Computed properties of Hf2ZrS5Te (Cm)

The starting structure is that of HfS2 (P-3m1), with 1/6 of the S replaced by Te and 1/3 of the Hf replaced by Zr in one ordered arrangement.

Structure relaxed by PBE+D3(BJ) in the program GPAW.

Computing times, on virtual CPUs of a shared server
Method | k-points | One run
PBE+D3(BJ) (GPAW) | 8×8×4 | 3.9 min on 8 CPUs
One run is the wall time to compute the 9-atom cell from scratch, at fixed geometry with those k-points, plus any analysis of its bands, orbitals and charges, which differs between methods.

The density of states is a broadened average over interpolated bands, and can be 20% or more from the value at the Fermi level itself. The orbitals' densities at the program's own Fermi level add up to more than the PBE+D3(BJ) density of states. Two such values in three are over 10% too low, and some by half. The formation energy's elemental references include the S8 molecule.

The crystal is monoclinic (Cm). Its primitive cell in fractional coordinates:
a, b, c = 3.655, 7.046, 8.727 Å; α, β, γ = 105.21°, 90°, 105.03°
S 0.8087 0.6174 0.8611
S 0.1895 0.379 0.1446
S 0.4732 0.9465 0.1981
S 0.8549 0.7098 0.4734
S 0.1383 0.2765 0.5215
Zr 0.3276 0.6552 0.6648
Te 0.5453 0.0905 0.7896
Hf 0.9955 0.991 0.0131
Hf 0.667 0.334 0.3338

Property | PBE+D3(BJ)
Formation energy (eV/atom) | −1.542
Volume per atom (Å³) | 23.21
Density of states at E_F (states/eV per atom) | 0.10

It has no band gap in PBE+D3(BJ).